SrCo2Ga5 (Immm)

The starting structure is a calculated one from the Alexandria database (agm002333257).

Method
The geometry is from r2SCAN (our DFT code, 500 eV cutoff) under symmetry constraints. Single-point runs followed with the hybrid HSE06 (our DFT code). Values from PBEsol (our DFT code) and the machine-learned potential MACE-MPA-0 follow a separate relaxation.

Computing times, on virtual CPUs of a shared AMD EPYC server
Method | k-points | One run
r2SCAN (our DFT code) | 11×11×11 | 1.8 min on 2 CPUs
r2SCAN (GPAW) | 11×11×11 | not given
PBEsol (our DFT code) | 11×11×11 | 1.8 min on 1 CPU
r2SCAN+rVV10 (our DFT code) | 11×11×11 | 69 s on 2 CPUs
HSE06 (our DFT code) | 10×10×10 | 72 s on 16 CPUs
HSE12 (our DFT code) | 10×10×10 | 84 s on 16 CPUs
MACE-MPA-0 | n/a | under 1 s on 1 CPU
One run is the wall time to compute the 8-atom cell from scratch, at fixed geometry with those k-points, plus any analysis of its bands, orbitals and charges, which differs between methods.

The properties listed below are for a state with no moment on Co. HSE06 tends to make a metal's bands too wide and its moments too large, so a GGA is often nearer to measurement. The density of states is a broadened average over interpolated bands, and can be 20% or more from the value at the Fermi level itself.

Structure
The crystal is orthorhombic (Immm). Its primitive cell in fractional coordinates:
a, b, c = 6.417, 6.417, 6.417 Å; α, β, γ = 143.52°, 115.42°, 76.51°
Co 0.2769 0.777 0.5
Co 0.723 0.223 0.5
Ga 0.5 0 0.5
Ga 0.5251 0.3321 0.193
Ga 0.4749 0.6679 0.807
Ga 0.1392 0.3321 0.807
Ga 0.8608 0.6679 0.193
Sr 0 0 0

Properties
Property | Method and value
Formation energy (eV/atom) | r2SCAN gives −0.298, PBEsol gives −0.369, MACE-MPA-0 gives −0.357
Volume per atom (Å³) | r2SCAN gives 17.35, PBEsol gives 16.87, MACE-MPA-0 gives 17.83
Bulk modulus (GPa) | PBEsol gives 74, MACE-MPA-0 gives 69
Density of states at E_F (states/eV per atom) | r2SCAN gives 0.56, HSE06 gives 0.42, PBEsol gives 0.59
Shear modulus (GPa) | PBEsol gives 42, MACE-MPA-0 gives 38
Debye temperature from elasticity (K) | PBEsol gives 321, MACE-MPA-0 gives 309
Highest phonon at Γ (cm⁻¹) | PBEsol gives 335, MACE-MPA-0 gives 301

It has no band gap in r2SCAN. It has none in HSE06 or HSE12 either.

Stability
At 0 K, PBEsol finds no imaginary vibration at the zone centre.